Orthorhombic Sb2Fe2Al2O9 from first principles

The starting structure is that of Bi2Al4O9 (Pbam), with the Al on one of its sites replaced by Fe, and Bi replaced by Sb.

VASP relaxed the atoms and the lattice in PBE+U, with PBE PAW potentials (O, Al, Fe_pv, Sb), a 520 eV cutoff, Gaussian smearing of 0.05 eV, U = 5.3 eV on Fe d and 3×3×4 k-points along the computed cell's own vectors. r2SCAN was run once at that geometry, with no U, from the same starting spins. The spins are collinear and spin–orbit coupling is left out, so no moment has an orbital part. An atom's moment is the part within a sphere round it, so the atoms' moments needn't add up to the cell's. In a test, such moments on V to Ni lay typically 0.2 to 0.4 μB from measured ordered moments. In a test, a search of spin orders like the one below ended with antiparallel spins for three in four known antiferromagnets, and with parallel ones for seven in eight ferromagnets.

Computing times, on virtual CPUs of a shared Intel Xeon server
Method | k-points | Work | Runs | Total CPU time
PBE+U (VASP) | 3×3×4 | 1 cell of 30 atoms, relaxed | 5 | 2.9 h
r2SCAN (VASP) | 3×3×4 | 1 cell of 30 atoms, fixed geometry | 1 | 70 min
A total includes any relaxation, mostly from another method's geometry, and further runs for band edges, spin states, other properties or references, whose cells and meshes can differ.

The PBE+U formation energy is against the pure elements, each relaxed by the same method but with no U on Fe. It includes the fitted corrections of Wang et al. (2021) that the Materials Project uses: −0.687 eV for each O and −2.256 eV for each Fe. In a test on known compounds, such values lay typically 0.05 eV per atom from measured enthalpies, and over 0.18 in one case of ten. It doesn't show whether the crystal is stable against other compounds.

Net spin moment of the 30-atom cell: PBE+U gives 0.00 μB, r2SCAN gives 0.00 μB
Formation energy: PBE+U gives −2.294 eV/atom
Volume: PBE+U gives 13.18 Å³ per atom

In PBE+U the state given has antiparallel spins that cancel, and a gap at the computed k-points. Its spins started with sizes of 5 μB on Fe. The crystal was first relaxed from a start with parallel spins, and two other patterns of signs were then tried at that geometry. The lower lay 12 meV per atom of Fe below the first state, so it was relaxed in its turn and is the one given. The first had parallel spins, with a net moment of 20.00 μB for this cell. An order that wasn't tried may lie lower. The relaxation kept the symmetry of the atoms and their starting spins. Any distortions of under 0.02 Å were then averaged out.

The crystal is orthorhombic (Pbam). Its 30-atom cell in extended XYZ format, in Å:
30
Lattice="8.0843 0 0 0 8.2564 0 0 0 5.9255" pbc="T T T"
O 2.813 7.714 0
O 5.271 0.542 0
O 6.855 4.671 0
O 1.229 3.586 0
O 2.884 7.506 2.963
O 5.2 0.75 2.963
O 6.927 4.879 2.963
O 1.158 3.378 2.963
O 7.025 2.339 1.477
O 1.059 5.918 1.477
O 2.983 1.79 4.449
O 5.101 6.467 4.449
O 0 0 2.963
O 4.042 4.128 2.963
O 2.983 1.79 1.477
O 5.101 6.467 1.477
O 7.025 2.339 4.449
O 1.059 5.918 4.449
Al 1.177 6.979 2.963
Al 6.908 1.277 2.963
Al 5.219 5.405 2.963
Al 2.866 2.851 2.963
Fe 0 4.128 1.551
Fe 4.042 0 4.374
Fe 0 4.128 4.374
Fe 4.042 0 1.551
Sb 2.445 5.652 0
Sb 5.639 2.605 0
Sb 6.487 6.733 0
Sb 1.597 1.524 0

Spin moments in μB, in the same order of atoms:
PBE+U: −0.14 −0.14 0.14 0.14 −0.20 −0.20 0.20 0.20 0.06 0.06 −0.06 −0.06 0.00 0.00 −0.06 −0.06 0.06 0.06 0.00 0.00 0.00 0.00 4.30 −4.30 4.30 −4.30 0.00 0.00 0.00 0.00
r2SCAN: −0.17 −0.17 0.17 0.17 −0.26 −0.26 0.26 0.26 0.08 0.08 −0.08 −0.08 0.00 0.00 −0.08 −0.08 0.08 0.08 0.00 0.00 0.00 0.00 4.14 −4.14 4.14 −4.14 0.00 0.00 0.00 0.00